Relaxed structures: Ti3CN2

Biaxial strain was applied to Ti3CN2 in the (11-20) plane. Positive strain is tensile. Indices refer to the conventional cell of the ordered crystal (P-3m1). On the cubic axes of the simpler crystal in which C and N aren't told apart, (11-20) is of the type {110}. The atoms and the rest of the lattice relaxed, so that the only stress is the imposed one.

Ti3CN2 (P-3m1), +0.5% biaxial strain in the (11-20) plane, relaxed in PBE (Quantum ESPRESSO):
{"group": "C2/m", "cell": {"a": 5.264, "b": 3.016, "c": 7.442, "beta": 90.0}, "sites": [["C", "2a", 0, 0, 0], ["N", "4i", 0.1667, 0.5, 0.3372], ["Ti", "2c", 0, 0, 0.5], ["Ti", "4i", 0.167, 0.5, 0.8349]]}

Ti3CN2 (P-3m1), +1% biaxial strain in the (11-20) plane, relaxed in PBE (Quantum ESPRESSO):
{"group": "C2/m", "cell": {"a": 5.291, "b": 3.007, "c": 7.479, "beta": 90.0}, "sites": [["C", "2a", 0, 0, 0], ["N", "4i", 0.1667, 0.5, 0.3372], ["Ti", "2c", 0, 0, 0.5], ["Ti", "4i", 0.1674, 0.5, 0.835]]}

Ti3CN2 (P-3m1), +1.5% biaxial strain in the (11-20) plane, relaxed in PBE (Quantum ESPRESSO):
{"group": "C2/m", "cell": {"a": 5.317, "b": 2.999, "c": 7.516, "beta": 90.0}, "sites": [["C", "2a", 0, 0, 0], ["N", "4i", 0.1667, 0.5, 0.3372], ["Ti", "2c", 0, 0, 0.5], ["Ti", "4i", 0.1678, 0.5, 0.8351]]}

Ti3CN2 (P-3m1), +1.5% biaxial strain in the (11-20) plane, other dimensions held, relaxed in PBE (Quantum ESPRESSO):
{"group": "C2/m", "cell": {"a": 5.317, "b": 3.024, "c": 7.516, "beta": 90.0}, "sites": [["C", "2a", 0, 0, 0], ["N", "4i", 0.1667, 0.5, 0.3374], ["Ti", "2c", 0, 0, 0.5], ["Ti", "4i", 0.1674, 0.5, 0.8352]]}
